Computed properties of Cd8SnSiGe2 (I4/mmm)

Cd8SnSiGe2 was derived from Cd4SiGe (P4/mmm; itself made from Mg4SiGe by substitution) by replacing 50% of the Si by Sn in an ordered pattern.

Our DFT code relaxed the cell in LDA, with our DFT code's soft PAW datasets, plane waves to 420 eV, Gaussian smearing of 0.1 eV. A copy was also relaxed with the machine-learned potential PET-MAD-S 1.6, r2SCAN (our DFT code) and PBE (VASP).

Computing times, on virtual CPUs of a shared Intel Xeon (Granite Rapids) server
Method | k-points | One run
LDA (our DFT code) | 5×5×5 | 74 s on 1 CPU
PBE (VASP) | 5×5×5 | not given
r2SCAN (our DFT code) | 5×5×5 | 58 s on 1 CPU
PET-MAD-S 1.6 | n/a | under 1 s on 1 CPU
One run is the wall time to compute the 12-atom cell from scratch, at fixed geometry with those k-points, plus any analysis of its bands, orbitals and charges, which differs between methods.

A machine-learned potential finds that this structure, once disturbed, distorts and gains at least 5 meV per atom. The density of states is a broadened average over interpolated bands, and can be 20% or more from the value at the Fermi level itself. LDA: This metal's shear constants change too much with the k-mesh or smearing to give.

The crystal is tetragonal, I4/mmm (No. 139), with a = 6.572 Å, c = 12.395 Å. Its sites are Sn 2b (0, 0, 1/2); Si 2a (0, 0, 0); Ge 4d (0, 1/2, 1/4); Cd 16m (0.238, 0.238, 0.1270).

Property | LDA | PET-MAD-S 1.6 | r2SCAN | PBE
Formation energy (eV/atom) | 0.135 | 0.136 | 0.120 | 0.114
Volume per atom (Å³) | 22.31 | 23.75 | 23.82 | 24.85
Bulk modulus (GPa) | 62 | 53 | n/a | n/a
Density of states within 0.4 eV of E_F (states/eV per atom) | 0.26 | n/a | 0.23 | 0.29

It has no band gap in LDA.

At 0 K, LDA finds a vibration that is very soft or unstable. In LDA it is unstable against its elements.